Relaxed structures: BaPbTi2O6

One point defect at a time was put into BaPbTi2O6: O interstitial; H interstitial. The perfect cell has 30 atoms. Its lattice was held, and the atoms relaxed.

A neutral O interstitial in BaPbTi2O6 (Pmm2), 30-atom cell, relaxed in PBEsol (VASP):
31
Lattice="-4.0987 0 -3.9327 0 7.8506 0 4.0987 0 -7.8654" pbc="T T T"
Ti 1.904 1.965 -9.965
O 1.988 0.023 -9.886
O -0.051 1.975 -9.932
O -0.126 5.971 -9.87
O 1.652 4.044 -9.846
Ba 0.024 0.024 -7.92
O -1.982 2.025 -7.929
O 1.966 1.971 -7.908
Pb 0.221 3.991 -7.933
O 1.982 5.91 -7.912
Ti 2.127 2.021 -6.006
Ti -1.835 2.066 -5.994
O 1.989 3.948 -5.987
Ti -1.918 5.916 -5.966
O -0.084 5.858 -5.966
Ti 2.166 5.927 -5.97
O -2.006 7.823 -5.967
O 2.008 0.022 -5.938
O 0.025 1.994 -5.916
O -2.122 3.916 -5.928
Pb 0.276 4.017 -4.077
O -2.059 1.967 -3.966
O -2.129 5.887 -3.992
O 1.962 5.857 -3.984
Ba 0.049 7.849 -4.022
Pb -3.926 4.095 -3.929
O 0.261 1.667 -2.048
O -0.509 2.883 -2.007
Ti -1.947 5.88 -2.035
O -0.114 5.857 -2.03
Ba 0.011 7.847 -0.074

A neutral H interstitial in BaPbTi2O6 (Pmm2), 30-atom cell, relaxed in PBEsol (VASP):
31
Lattice="-4.0987 0 -3.9327 0 7.8506 0 4.0987 0 -7.8654" pbc="T T T"
Ba -0.007 7.836 -11.714
O 2.041 0.003 -9.769
Ti 2.076 1.982 -9.762
O 1.952 3.943 -9.787
O -0.107 5.844 -9.756
O -0.031 2.008 -9.749
Pb 0.275 4.058 -8.013
Ba 0.011 0.042 -7.796
O 2.026 1.993 -7.803
O 1.953 5.875 -7.81
H -0.125 2.966 -5.865
O -2.067 0.006 -5.83
O 2.038 0.018 -5.838
Ti -2.223 1.933 -5.836
O -0.074 1.987 -5.834
Ti 2.191 2.008 -5.828
O -2.133 3.922 -5.828
O 1.919 3.925 -5.82
Ti -1.904 5.871 -5.822
O -0.062 5.899 -5.829
Ti 2.1 5.874 -5.837
Ba 0.003 0.034 -3.89
O -2.155 1.974 -3.866
O 1.978 1.976 -3.866
Pb -3.827 3.96 -3.853
O -2.131 5.881 -3.87
O 1.963 5.876 -3.856
Pb 0.294 4.055 -3.694
O -0.056 1.977 -1.915
Ti -1.937 5.91 -1.916
O -0.078 5.862 -1.916
